Relaxed structures: MgZnSe2

The amount of Fe in MgZnSe2 was varied, by putting it in place of one Mg atom in cells of 32 and 16 atoms. In each cell the atoms and the lattice relaxed.

Fe substituting for Mg in MgZnSe2 (P-4m2), 12.5% Fe, spin-polarized, relaxed in PBE (VASP):
{"group": "I-42m", "cell": {"a": 11.662, "c": 11.757}, "sites": [["Fe", "2a", 0, 0, 0], ["Mg", "2b", 0, 0, 0.5], ["Mg", "4c", 0, 0.5, 0], ["Mg", "8i", 0.2471, 0.2471, 0.0002], ["Se", "8i", 0.1188, 0.1188, 0.8724], ["Se", "8i", 0.1264, 0.1264, 0.3706], ["Se", "16j", 0.1249, 0.3745, 0.6313], ["Zn", "16j", 0.0005, 0.2487, 0.2494]]}

Fe substituting for Mg in MgZnSe2 (P-4m2), 25% Fe, spin-polarized, relaxed in PBE (VASP):
{"group": "I-4m2", "cell": {"a": 8.216, "c": 11.729}, "sites": [["Fe", "2a", 0, 0, 0], ["Mg", "2b", 0, 0, 0.5], ["Mg", "4f", 0, 0.5, 0.5007], ["Se", "8i", 0, 0.2409, 0.8723], ["Se", "8i", 0, 0.2503, 0.3698], ["Zn", "8h", 0.2498, 0.2502, 0.25]]}
